Relaxed structures: Au3In

Films of Au3In with (100) faces were cut to different thicknesses. Each has the bulk's composition, and bare surfaces. The in-plane lattice was held at the bulk's, and all atoms relaxed.

Au3In (Pmmn), relaxed in PBEsol (VASP):
{"group": "Pmmn", "origin": 2, "cell": {"a": 4.711, "b": 5.927, "c": 5.127}, "sites": [["Au", "2b", 0.25, 0.75, 0.3366], ["Au", "4e", 0.25, 0.5016, 0.8359], ["In", "2a", 0.25, 0.25, 0.3326]]}

The (100) surface of Au3In (Pmmn), 4.7 Å film, relaxed in PBEsol (VASP):
8
Lattice="5.9272 0 0 0 5.1275 0 0 0 15.3558" pbc="T T F"
In 2.964 1.66 6.429
Au 1.434 4.253 6.442
Au 4.493 4.253 6.442
Au 0 1.704 6.525
Au 2.964 3.423 8.831
Au 1.529 0.874 8.914
Au 4.398 0.874 8.914
In 0 3.468 8.927

The (100) surface of Au3In (Pmmn), 7.1 Å film, relaxed in PBEsol (VASP):
12
Lattice="5.9272 0 0 0 5.1275 0 0 0 17.7115" pbc="T T F"
In 2.964 1.696 6.327
Au 0 1.711 6.451
Au 1.444 4.264 6.483
Au 4.483 4.264 6.483
Au 1.527 0.892 8.856
Au 4.401 0.892 8.856
In 0 3.43 8.856
Au 2.964 3.431 8.856
Au 1.444 4.264 11.228
Au 4.483 4.264 11.228
Au 0 1.711 11.261
In 2.964 1.696 11.384

The (100) surface of Au3In (Pmmn), 9.4 Å film, relaxed in PBEsol (VASP):
16
Lattice="5.9272 0 0 0 5.1275 0 0 0 20.0673" pbc="T T F"
In 2.964 1.727 6.278
Au 0 1.726 6.489
Au 1.464 4.289 6.482
Au 4.463 4.289 6.482
In 0 3.425 8.826
Au 2.964 3.38 8.834
Au 1.517 0.856 8.86
Au 4.41 0.856 8.86
Au 0 1.747 11.233
In 2.964 1.702 11.241
Au 1.447 4.272 11.207
Au 4.48 4.272 11.207
Au 1.5 0.838 13.585
Au 4.427 0.838 13.585
Au 2.964 3.402 13.579
In 0 3.401 13.789
